Relaxed structures: Cu2ZnGeS4

In Cu2ZnGeS4, one Cu atom in 8 was replaced by Ti or V. All runs used one cell of 32 atoms, in which the atoms and the lattice relaxed.

Ti substituting for Cu in Cu2ZnGeS4 (Pmn21), 1 in 8, spin-polarized, relaxed in r2SCAN (doubtful: the cells may differ in a second way, such as a distortion that only some of them made, so their differences needn't come from the stated change):
32
Lattice="0.0067 6.7507 6.2508 -0.0057 -6.5895 6.0811 7.4247 0.0877 6.1664" pbc="T T T"
Cu 1.865 1.069 3.144
S 1.916 -1.154 3.802
S 0.002 2.272 3.89
Cu 5.418 -1.166 6.119
Ti 1.962 -0.732 6.164
Zn 3.869 2.408 6.222
S 1.799 -5.675 6.937
S 3.627 -2.235 7.012
S 0.103 -1.599 6.991
S 5.446 0.935 6.977
S 1.833 1.483 7.031
Zn 7.361 -2.364 9.247
Cu 5.583 1.212 9.234
Ge 3.725 -2.132 9.313
Zn 0.056 -2.045 9.272
Cu 1.902 1.236 9.31
Ge 3.818 4.509 9.297
S 3.714 -4.279 9.971
S 5.566 -1.005 9.999
S 1.975 -0.935 10.082
S 0.015 2.175 10.15
S 3.753 2.394 10.051
S 5.525 5.731 10.106
Cu 5.563 -0.817 12.265
Ge 7.324 2.478 12.331
Cu 1.881 -1.045 12.363
Zn 3.564 2.31 12.393
Ge 7.306 -4.265 12.481
S 3.828 -2.007 13.128
S 5.558 1.329 13.126
S 7.373 4.576 13.126
Cu 5.579 1.333 15.411

Ti substituting for Cu in Cu2ZnGeS4 (Pmn21), 1 in 8, spin-polarized, relaxed in PBEsol (doubtful: the cells may differ in a second way, such as a distortion that only some of them made, so their differences needn't come from the stated change):
32
Lattice="0.0026 6.6746 6.2058 -0.0055 -6.5246 6.0475 7.3796 0.0797 6.1248" pbc="T T T"
Cu 1.855 1.044 3.152
S 1.88 -1.138 3.801
S 0.002 2.233 3.826
Cu 5.381 -1.155 6.067
Ti 1.976 -0.719 6.113
Zn 3.826 2.374 6.167
S 1.783 -5.625 6.925
S 3.599 -2.213 6.928
S 0.126 -1.605 6.915
S 5.402 0.921 6.938
S 1.822 1.456 7.008
Zn 7.307 -2.333 9.18
Zn 0.056 -2.034 9.206
Cu 5.551 1.191 9.173
Ge 3.792 4.448 9.222
Ge 3.701 -2.12 9.255
Cu 1.887 1.215 9.257
S 3.692 -4.288 9.906
S 5.549 -0.973 9.947
S 1.935 -0.918 10.032
S 3.734 2.318 9.984
S 5.514 5.677 10.033
S 0.019 2.153 10.094
Cu 5.546 -0.822 12.187
Ge 7.264 2.437 12.241
Cu 1.858 -1.045 12.289
Zn 3.536 2.259 12.306
Ge 7.258 -4.211 12.426
S 3.804 -1.984 13.004
S 7.316 4.549 13.037
S 5.505 1.28 13.066
Cu 5.552 1.314 15.325

Ti substituting for Cu in Cu2ZnGeS4 (Pmn21), 1 in 8, spin-polarized, relaxed in r2SCAN+D3(BJ)-ATM (doubtful: the cells may differ in a second way, such as a distortion that only some of them made, so their differences needn't come from the stated change):
32
Lattice="0.0062 6.7269 6.227 -0.0048 -6.5622 6.0535 7.3882 0.0887 6.141" pbc="T T T"
Cu 1.859 1.056 3.142
S 1.907 -1.156 3.781
S 0.004 2.264 3.869
Cu 5.384 -1.163 6.089
Ti 1.97 -0.712 6.13
Zn 3.847 2.406 6.196
S 1.784 -5.656 6.912
S 5.412 0.928 6.948
S 3.605 -2.232 6.977
S 0.113 -1.575 6.955
S 1.822 1.493 7.008
Zn 7.326 -2.356 9.207
Zn 0.06 -2.035 9.226
Cu 5.557 1.206 9.197
Ge 3.709 -2.123 9.273
Cu 1.893 1.233 9.274
Ge 3.803 4.492 9.257
S 3.696 -4.266 9.93
S 5.545 -0.997 9.957
S 1.964 -0.927 10.041
S 3.737 2.384 10.01
S 0.016 2.168 10.119
S 5.503 5.712 10.063
Cu 5.539 -0.804 12.21
Cu 1.869 -1.04 12.312
Zn 3.539 2.3 12.341
Ge 7.283 2.476 12.278
Ge 7.264 -4.242 12.44
S 3.813 -1.992 13.069
S 5.526 1.328 13.075
S 7.332 4.566 13.074
Cu 5.553 1.332 15.349

Ti substituting for Cu in Cu2ZnGeS4 (Pmn21), 1 in 8, spin-polarized, relaxed in HSE06 (doubtful: the cells may differ in a second way, such as a distortion that only some of them made, so their differences needn't come from the stated change):
32
Lattice="0.0143 6.8207 6.2699 -0.0034 -6.6688 6.1114 7.4779 0.086 6.197" pbc="T T T"
Cu 1.886 1.124 3.125
S 1.953 -1.175 3.811
Cu 5.463 -1.194 6.16
Ti 1.97 -0.768 6.207
Zn 3.91 2.437 6.26
S 1.814 -5.74 6.943
S 0.115 -1.622 7.035
S 5.487 0.941 6.987
S 1.834 1.483 7.011
S 3.647 -2.273 7.082
Zn 7.411 -2.424 9.303
Zn 0.065 -2.077 9.322
Cu 1.918 1.25 9.34
Cu 5.613 1.234 9.262
Ge 3.754 -2.156 9.358
Ge 3.849 4.564 9.35
S 3.747 -4.279 10.02
S 5.59 -1.05 10.017
S 2.017 -0.968 10.107
S 7.481 2.397 10.131
S 3.778 2.464 10.092
S 5.552 5.772 10.136
S 0.027 2.19 10.209
Cu 5.601 -0.849 12.314
Cu 1.907 -1.077 12.425
Zn 3.6 2.329 12.449
Ge 7.385 2.493 12.382
Ge 7.363 -4.333 12.552
S 3.86 -2.056 13.226
S 5.628 1.349 13.152
S 7.436 4.57 13.184
Cu 5.637 1.35 15.471

V substituting for Cu in Cu2ZnGeS4 (Pmn21), 1 in 8, spin-polarized, relaxed in r2SCAN:
32
Lattice="-0.0129 6.5502 6.2439 0.0293 -6.5039 6.1952 7.4428 -0.001 6.2295" pbc="T T T"
Cu 1.865 1.14 3.11
S 1.843 -1.06 3.806
Cu 5.526 -1.092 6.189
V 1.924 -0.993 6.157
Zn 3.746 2.277 6.272
S 1.833 -5.467 7.017
S 0.045 -2.205 7.01
S 3.744 -2.16 7.132
S 5.599 1.053 7.055
S 1.802 1.187 7.122
Zn 7.388 -2.267 9.328
Cu 5.591 1.107 9.334
Ge 3.715 4.346 9.346
Zn 0.021 -2.197 9.384
Ge 3.751 -2.163 9.42
Cu 1.89 1.142 9.403
S 3.753 -4.306 10.13
S 3.755 2.219 10.147
S 1.919 -1.037 10.15
S 5.575 -1.041 10.162
S 7.439 2.126 10.222
S 5.528 5.482 10.154
Cu 1.881 -1.081 12.437
Cu 5.668 -1.062 12.442
Ge 7.457 -4.359 12.473
Zn 3.719 2.227 12.481
Ge 7.411 2.245 12.486
S 7.394 4.369 13.228
S 3.779 -2.06 13.259
S 5.636 1.089 13.272
Cu 5.589 1.14 15.554
S 7.448 2.131 16.452

V substituting for Cu in Cu2ZnGeS4 (Pmn21), 1 in 8, spin-polarized, relaxed in PBEsol:
32
Lattice="-0.0056 6.4949 6.1891 0.0327 -6.4609 6.1533 7.4101 -0.0049 6.1876" pbc="T T T"
Cu 1.857 1.128 3.095
S 1.824 -1.036 3.811
Cu 5.491 -1.096 6.144
V 1.924 -0.98 6.125
Zn 3.738 2.241 6.225
S 0.086 -2.126 6.945
S 1.843 -5.455 6.986
S 3.71 -2.142 7.039
S 5.548 1.01 7.02
S 1.812 1.147 7.06
Zn 7.355 -2.26 9.266
Zn 0.043 -2.176 9.305
Cu 1.896 1.112 9.317
Cu 5.567 1.085 9.269
Ge 3.711 4.308 9.288
Ge 3.745 -2.159 9.357
S 3.741 -4.318 10.061
S 1.909 -1.021 10.097
S 5.574 -1.024 10.111
S 0.024 2.092 10.1
S 7.403 2.102 10.105
S 3.741 2.166 10.059
S 5.531 5.452 10.078
Ge 7.421 -4.339 12.387
Cu 1.884 -1.093 12.359
Cu 5.656 -1.064 12.369
Zn 3.697 2.186 12.378
Ge 7.372 2.225 12.382
S 7.36 4.364 13.127
S 3.774 -2.053 13.151
S 5.593 1.062 13.182
Cu 5.575 1.126 15.44

V substituting for Cu in Cu2ZnGeS4 (Pmn21), 1 in 8, spin-polarized, relaxed in r2SCAN+D3(BJ)-ATM:
32
Lattice="-0.0126 6.5207 6.221 0.0296 -6.4752 6.1731 7.4091 -0.0015 6.2074" pbc="T T T"
Cu 1.859 1.136 3.096
S 1.834 -1.054 3.788
V 1.92 -0.989 6.13
Cu 5.499 -1.086 6.164
Zn 3.726 2.264 6.251
S 1.826 -5.445 6.992
S 0.049 -2.194 6.985
S 5.572 1.046 7.032
S 3.728 -2.153 7.107
S 1.794 1.18 7.099
Zn 7.352 -2.259 9.293
Zn 0.021 -2.188 9.349
Cu 5.567 1.101 9.3
Ge 3.697 4.326 9.313
Ge 3.736 -2.154 9.388
Cu 1.883 1.136 9.369
S 3.737 -4.291 10.097
S 1.909 -1.031 10.116
S 5.553 -1.034 10.13
S 3.739 2.207 10.111
S 5.504 5.458 10.116
S 7.407 2.115 10.184
Ge 7.423 -4.34 12.429
Cu 1.871 -1.077 12.392
Cu 5.644 -1.06 12.399
Zn 3.703 2.217 12.437
Ge 7.378 2.234 12.44
S 3.762 -2.051 13.212
S 5.609 1.08 13.226
S 7.358 4.352 13.18
Cu 5.564 1.135 15.497
S 7.415 2.12 16.393

V substituting for Cu in Cu2ZnGeS4 (Pmn21), 1 in 8, spin-polarized, relaxed in HSE06:
32
Lattice="-0.0124 6.6028 6.2582 0.0387 -6.5753 6.2294 7.4603 -0.0157 6.2597" pbc="T T T"
Cu 1.883 1.156 3.112
S 1.897 -1.079 3.812
S 0.001 2.143 4.042
V 1.962 -1.054 6.19
Cu 5.551 -1.121 6.219
Zn 3.735 2.299 6.316
S 1.818 -5.512 7.022
S 0.046 -2.297 7.04
S 5.627 1.067 7.058
S 1.778 1.178 7.109
S 3.774 -2.223 7.209
Zn 0.034 -2.262 9.42
Zn 7.43 -2.305 9.394
Cu 1.898 1.136 9.424
Cu 5.598 1.109 9.373
Ge 3.716 4.39 9.385
Ge 3.778 -2.197 9.458
S 3.77 -4.307 10.192
S 1.956 -1.082 10.169
S 5.578 -1.078 10.197
S 3.755 2.293 10.171
S 5.52 5.496 10.165
Ge 7.479 -4.419 12.533
Cu 1.883 -1.12 12.486
Cu 5.684 -1.102 12.505
Ge 7.438 2.233 12.544
Zn 3.724 2.25 12.529
S 5.664 1.09 13.3
S 7.41 4.339 13.289
S 3.785 -2.111 13.367
Cu 5.603 1.128 15.616
S 7.471 2.138 16.552
